Relaxed structures: Sc2InHf2N5

In Sc2InHf2N5, every Sc atom was replaced by Ga or Y. Each began in the structure of Sc2InHf2N5, and the atoms and the lattice relaxed within its symmetry.

Ga2InHf2N5 (R-3m), held on the lattice of Sc2InHf2N5, relaxed in PBE (VASP):
{"group": "R-3m", "cell": {"a": 3.236, "c": 43.415}, "sites": [["Ga", "6c", 0, 0, 0.1951], ["Hf", "6c", 0, 0, 0.4105], ["In", "3a", 0, 0, 0], ["N", "3b", 0, 0, 0.5], ["N", "6c", 0, 0, 0.1102], ["N", "6c", 0, 0, 0.2784]]}
